Relaxed structures: Hf3Ru2Ir

Films of Hf3Ru2Ir were cut with (110) or (101) faces. Each has the bulk's composition, and bare surfaces. Indices refer to the conventional cell of the ordered crystal (P4/mmm). On the cubic axes of the simpler crystal in which Ru and Ir aren't told apart, (110) is of the type {110} and (101) is of the type {310}. The in-plane lattice was held at the bulk's, and all atoms relaxed.

The (110) surface of Hf3Ru2Ir (P4/mmm), 9.2 Å film, relaxed in r2SCAN:
24
Lattice="9.5748 0 0 0 4.6207 0 0 0 19.8873" pbc="T T F"
Hf 3.192 2.31 6.447
Hf 6.383 2.31 6.447
Hf 0 2.31 6.499
Ru 1.605 0 6.682
Ir 4.787 0 6.651
Ru 7.97 0 6.682
Hf 0 0 8.78
Hf 3.171 0 8.772
Hf 6.404 0 8.772
Ru 1.613 2.31 8.784
Ir 4.787 2.31 8.757
Ru 7.961 2.31 8.784
Ru 1.613 0 11.104
Ir 4.787 0 11.131
Ru 7.961 0 11.104
Hf 0 2.31 11.107
Hf 3.171 2.31 11.115
Hf 6.404 2.31 11.115
Ru 1.605 2.31 13.206
Ir 4.787 2.31 13.237
Ru 7.97 2.31 13.206
Hf 0 0 13.388
Hf 3.192 0 13.44
Hf 6.383 0 13.44

The (110) surface of Hf3Ru2Ir (P4/mmm), 9.2 Å film, relaxed in PBEsol:
24
Lattice="9.5143 0 0 0 4.5914 0 0 0 19.8873" pbc="T T F"
Hf 0 2.296 6.518
Hf 3.166 2.296 6.467
Hf 6.348 2.296 6.467
Ru 1.594 0 6.699
Ir 4.757 0 6.664
Ru 7.92 0 6.699
Hf 0 0 8.789
Hf 3.15 0 8.782
Hf 6.364 0 8.782
Ru 1.603 2.296 8.787
Ir 4.757 2.296 8.759
Ru 7.911 2.296 8.787
Ru 1.603 0 11.1
Ir 4.757 0 11.128
Ru 7.911 0 11.1
Hf 0 2.296 11.098
Hf 3.15 2.296 11.106
Hf 6.364 2.296 11.106
Ru 1.594 2.296 13.188
Ir 4.757 2.296 13.223
Ru 7.92 2.296 13.188
Hf 0 0 13.369
Hf 3.166 0 13.42
Hf 6.348 0 13.42

The (101) surface of Hf3Ru2Ir (P4/mmm), 9.2 Å film, relaxed in r2SCAN:
18
Lattice="10.1169 0 0 0 3.2673 0 0 0 21.1914" pbc="T T F"
Hf 5.78 0 6.63
Ru 0.809 1.634 6.754
Hf 9.029 0 7.438
Ir 4.1 1.634 7.677
Hf 1.939 0 8.386
Ru 6.986 1.634 8.528
Ru 9.991 1.634 9.546
Hf 4.979 0 9.676
Hf 8.007 0 10.596
Ir 2.948 1.634 10.596
Hf 0.917 0 11.516
Ru 6.022 1.634 11.645
Ru 9.027 1.634 12.664
Hf 3.957 0 12.806
Ir 1.796 1.634 13.514
Hf 6.984 0 13.753
Ru 5.087 1.634 14.437
Hf 0.116 0 14.562

The (101) surface of Hf3Ru2Ir (P4/mmm), 9.2 Å film, relaxed in PBEsol:
18
Lattice="10.053 0 0 0 3.2466 0 0 0 21.1914" pbc="T T F"
Hf 5.774 0 6.648
Ru 0.823 1.623 6.79
Hf 8.979 0 7.453
Ir 4.075 1.623 7.676
Hf 1.933 0 8.42
Ru 6.949 1.623 8.539
Ru 9.928 1.623 9.554
Hf 4.954 0 9.671
Hf 7.956 0 10.596
Ir 2.929 1.623 10.596
Hf 0.905 0 11.521
Ru 5.984 1.623 11.637
Ru 8.963 1.623 12.652
Hf 3.926 0 12.771
Ir 1.784 1.623 13.515
Hf 6.933 0 13.739
Ru 5.036 1.623 14.401
Hf 0.085 0 14.543
